Computed properties of Ta4VFe3 (I4/mmm)

Ta4VFe3 was modelled from Ta4CrFe3 (P4/mmm) by rearranging the Cr and Fe atoms into a pattern of space group I4/mmm, then replacing Cr by V.

The geometry is from PBEsol (VASP, 500 eV cutoff) under symmetry constraints. Values from the machine-learned potential MACE-MPA-0 follow a separate relaxation.

Computing times, on virtual CPUs of a shared AMD EPYC server
Method | k-points | One run
PBEsol (VASP) | 7×7×7 | not given
MACE-MPA-0 | n/a | under 1 s on 1 CPU
PBEsol+DMFT (w2dynamics) | 8×8×8 | 22 min on 16 CPUs
One run is the wall time to compute the 16-atom cell from scratch, at fixed geometry with those k-points, plus any analysis of its bands, orbitals and charges, which differs between methods. DMFT's k-points and times are for primitive cells, which can have fewer atoms, and one run covers its bands and all the iterations of its loop.

The density of states is a broadened average over interpolated bands, and can be 20% or more from the value at the Fermi level itself. Bulk Ta4VFe3 was computed with parallel spins. At its relaxed geometry under PBEsol, one antiparallel start ends about 55 meV per magnetic atom higher, and no other order was tried.

data_Ta4VFe3
_symmetry_space_group_name_H-M 'I4/mmm'
_symmetry_Int_Tables_number 139
_cell_length_a 4.301
_cell_length_b 4.301
_cell_length_c 24.39
_cell_angle_alpha 90
_cell_angle_beta 90
_cell_angle_gamma 90
loop_
_atom_site_label
_atom_site_fract_x
_atom_site_fract_y
_atom_site_fract_z
V1 0 0 0.4362
Fe1 0 0 0.0636
Fe2 0 0 0.3111
Fe3 0 0 0.1892
Ta1 0 0.5 0
Ta2 0 0.5 0.1261
Ta3 0 0.5 0.25

At 0 K, MACE-MPA-0 finds no imaginary vibration in a supercell of 64 atoms.

Property | PBEsol | MACE-MPA-0
Formation energy (eV/atom) | −0.151 | −0.129
Spin moment per atom (μB) | 0.17 | n/a
Volume per atom (Å³) | 14.10 | 14.72
Bulk modulus (GPa) | n/a | 208
Density of states within 0.4 eV of E_F (states/eV per atom) | 0.88 | n/a

It has no band gap in PBEsol, and the states at the Fermi level are mainly Fe d and Ta d. Dynamical mean-field theory (PBEsol+DMFT in w2dynamics; U = 6.6 eV and J = 0.82 eV on Fe d; U = 4.9 eV and J = 0.64 eV on V d) describes the paramagnet at 600 K. Such results depend on U and J. The paramagnet is a Fermi liquid. It has a mass enhancement of 1.7 and unscreened d moments of up to 0.8 μB.